Relaxed structures: SnZrMoS6

In SnZrMoS6, every Zr atom was replaced by Ti or Hf. Each began in the structure of SnZrMoS6, and the atoms and the lattice relaxed within its symmetry.

SnZrMoS6 (P3m1), unstable to distortion according to a learned potential, relaxed in rVV10:
{"group": "P3m1", "cell": {"a": 3.594, "c": 17.417}, "sites": [["Mo", "1a", 0, 0, 0.3334], ["S", "1b", "1/3", "2/3", 0.0929], ["S", "1b", "1/3", "2/3", 0.4141], ["S", "1b", "1/3", "2/3", 0.7487], ["S", "1c", "2/3", "1/3", 0.2528], ["S", "1c", "2/3", "1/3", 0.5752], ["S", "1c", "2/3", "1/3", 0.9163], ["Sn", "1a", 0, 0, 0.0045], ["Zr", "1a", 0, 0, 0.662]]}

SnTiMoS6 (P3m1), unstable to distortion according to a learned potential, relaxed in rVV10:
{"group": "P3m1", "cell": {"a": 3.502, "c": 17.383}, "sites": [["Mo", "1a", 0, 0, 0.3375], ["S", "1b", "1/3", "2/3", 0.0912], ["S", "1b", "1/3", "2/3", 0.421], ["S", "1b", "1/3", "2/3", 0.742], ["S", "1c", "2/3", "1/3", 0.2539], ["S", "1c", "2/3", "1/3", 0.581], ["S", "1c", "2/3", "1/3", 0.9107], ["Sn", "1a", 0, 0, 0.0008], ["Ti", "1a", 0, 0, 0.6618]]}

SnHfMoS6 (P3m1), unstable to distortion according to a learned potential, relaxed in rVV10:
{"group": "P3m1", "cell": {"a": 3.582, "c": 17.463}, "sites": [["Hf", "1a", 0, 0, 0.6619], ["Mo", "1a", 0, 0, 0.3335], ["S", "1b", "1/3", "2/3", 0.0929], ["S", "1b", "1/3", "2/3", 0.4143], ["S", "1b", "1/3", "2/3", 0.7474], ["S", "1c", "2/3", "1/3", 0.2528], ["S", "1c", "2/3", "1/3", 0.5763], ["S", "1c", "2/3", "1/3", 0.9163], ["Sn", "1a", 0, 0, 0.0046]]}

SnTiMoS6 (P3m1), held on the lattice of SnZrMoS6, relaxed in r2SCAN+rVV10:
{"group": "P3m1", "cell": {"a": 3.541, "c": 17.551}, "sites": [["Mo", "1a", 0, 0, 0.3377], ["S", "1b", "1/3", "2/3", 0.0877], ["S", "1b", "1/3", "2/3", 0.4172], ["S", "1b", "1/3", "2/3", 0.7378], ["S", "1c", "2/3", "1/3", 0.2582], ["S", "1c", "2/3", "1/3", 0.5833], ["S", "1c", "2/3", "1/3", 0.9158], ["Sn", "1a", 0, 0, 0.0017], ["Ti", "1a", 0, 0, 0.6606]]}

SnTiMoS6 (P3m1), held on the lattice of SnZrMoS6, relaxed in rVV10:
{"group": "P3m1", "cell": {"a": 3.594, "c": 17.417}, "sites": [["Mo", "1a", 0, 0, 0.3372], ["S", "1b", "1/3", "2/3", 0.0901], ["S", "1b", "1/3", "2/3", 0.4182], ["S", "1b", "1/3", "2/3", 0.7395], ["S", "1c", "2/3", "1/3", 0.2563], ["S", "1c", "2/3", "1/3", 0.5828], ["S", "1c", "2/3", "1/3", 0.9131], ["Sn", "1a", 0, 0, 0.0015], ["Ti", "1a", 0, 0, 0.6613]]}
